Relaxed structures: SnSi5N8

One point defect at a time was put into SnSi5N8: N vacancy (next to 4 Si); O interstitial. The perfect cell has 28 atoms. Its lattice was held, and the atoms relaxed.

SnSi5N8 (R-3m), relaxed in r2SCAN (VASP):
{"group": "R-3m", "cell": {"a": 5.605, "c": 13.999}, "sites": [["N", "6c", 0, 0, 0.2447], ["N", "18h", 0.0056, 0.5028, 0.7605], ["Si", "6c", 0, 0, 0.3802], ["Si", "9d", 0, 0.5, 0.5], ["Sn", "3a", 0, 0, 0]]}

A neutral N vacancy (next to 4 Si) in SnSi5N8 (R-3m), 28-atom cell, spin-polarized, relaxed in r2SCAN (VASP):
27
Lattice="-5.6055 0 0 2.8027 4.8545 0 2.8027 1.6182 -9.3324" pbc="T T T"
Si 2.803 4.855 -8.729
N 0 3.236 -8.113
N 2.803 3.224 -8.055
N 1.39 5.67 -8.055
N 4.215 5.67 -8.055
Si -1.4 2.428 -7.073
Si 1.4 2.428 -7.073
Si 0 4.853 -7.073
N 0 1.644 -5.988
N -1.379 4.033 -5.988
N 1.379 4.033 -5.988
Si 2.803 4.855 -5.308
Sn 0 3.236 -4.661
Si -2.803 1.618 -3.892
N 2.803 4.855 -3.42
N -1.351 2.456 -3.287
N 1.352 2.456 -3.287
N 0 4.797 -3.287
Si 0 1.63 -2.318
Si -1.392 4.04 -2.318
Si 1.392 4.04 -2.318
N -4.227 0.796 -1.302
N -1.378 0.796 -1.302
N -2.803 3.263 -1.302
N 0 3.236 -1.204
Si -2.803 1.618 -0.674
Sn 2.803 4.855 -0.015

A neutral N vacancy (next to 4 Si) in SnSi5N8 (R-3m), 28-atom cell, spin-polarized, relaxed in PBEsol (VASP):
27
Lattice="-5.6122 0 0 2.8061 4.8603 0 2.8061 1.6201 -9.3409" pbc="T T T"
Si 2.806 4.86 -8.736
N 0 3.24 -8.124
N 2.806 3.223 -8.045
N 1.388 5.679 -8.045
N 4.224 5.679 -8.045
Si -1.392 2.437 -7.076
Si 1.392 2.437 -7.076
Si 0 4.847 -7.076
N 0 1.648 -5.995
N -1.379 4.036 -5.995
N 1.379 4.036 -5.995
Si 2.806 4.86 -5.304
Sn 0 3.24 -4.659
Si -2.806 1.62 -3.939
N 2.806 4.86 -3.425
N -1.357 2.457 -3.292
N 1.357 2.457 -3.292
N 0 4.807 -3.292
Si 0 1.63 -2.323
Si -1.394 4.045 -2.323
Si 1.394 4.045 -2.323
N -4.235 0.795 -1.306
N -1.377 0.795 -1.306
N -2.806 3.27 -1.306
N 0 3.24 -1.206
Si -2.806 1.62 -0.681
Sn 2.806 4.86 -0.011

A neutral O interstitial in SnSi5N8 (R-3m), 28-atom cell, relaxed in r2SCAN (VASP):
29
Lattice="-5.6055 0 0 2.8027 4.8545 0 2.8027 1.6182 -9.3324" pbc="T T T"
Si 2.848 4.833 -8.753
N 0.033 3.208 -8.137
N 2.833 3.22 -8.118
N 1.444 5.626 -8.118
N 4.243 5.638 -8.088
Si -1.348 2.41 -7.162
Si 1.399 2.415 -7.091
Si 0.03 4.788 -7.09
N -2.78 1.584 -6.341
N 0.035 1.616 -6.027
N -1.344 4.005 -6.027
N 1.385 3.989 -5.996
Si 2.819 4.816 -5.341
O -2.402 1.805 -5.063
Sn -0.026 3.173 -4.67
Si -2.771 1.588 -3.54
N 2.824 4.818 -3.41
N 1.355 2.424 -3.262
N 0.016 4.743 -3.262
N -1.287 2.445 -3.172
Si 0.039 1.617 -2.267
Si -1.341 4.007 -2.267
Si 1.421 4.008 -2.311
N -4.186 0.771 -1.289
N -1.358 0.767 -1.292
N -2.776 3.223 -1.292
N 0.056 3.221 -1.188
Si -2.767 1.591 -0.63
Sn -2.783 4.817 -0.014

A neutral O interstitial in SnSi5N8 (R-3m), 28-atom cell, relaxed in PBEsol (VASP):
29
Lattice="-5.6122 0 0 2.8061 4.8603 0 2.8061 1.6201 -9.3409" pbc="T T T"
Si 2.852 4.839 -8.763
N 0.034 3.212 -8.147
N 2.834 3.222 -8.122
N 1.443 5.631 -8.122
N 4.25 5.646 -8.089
Si -1.351 2.412 -7.169
Si 1.402 2.418 -7.094
Si 0.031 4.793 -7.094
N -2.784 1.585 -6.331
N 0.032 1.617 -6.039
N -1.349 4.008 -6.039
N 1.385 3.992 -6.003
Si 2.82 4.821 -5.341
O -2.381 1.816 -5.064
Sn -0.033 3.173 -4.68
Si -2.775 1.59 -3.53
N 2.828 4.825 -3.415
N 1.352 2.429 -3.27
N 0.015 4.745 -3.269
N -1.286 2.45 -3.174
Si 0.04 1.618 -2.27
Si -1.344 4.014 -2.27
Si 1.423 4.014 -2.317
N -4.191 0.773 -1.294
N -1.359 0.768 -1.3
N -2.78 3.227 -1.3
N 0.058 3.226 -1.191
Si -2.77 1.593 -0.628
Sn -2.789 4.822 -0.014
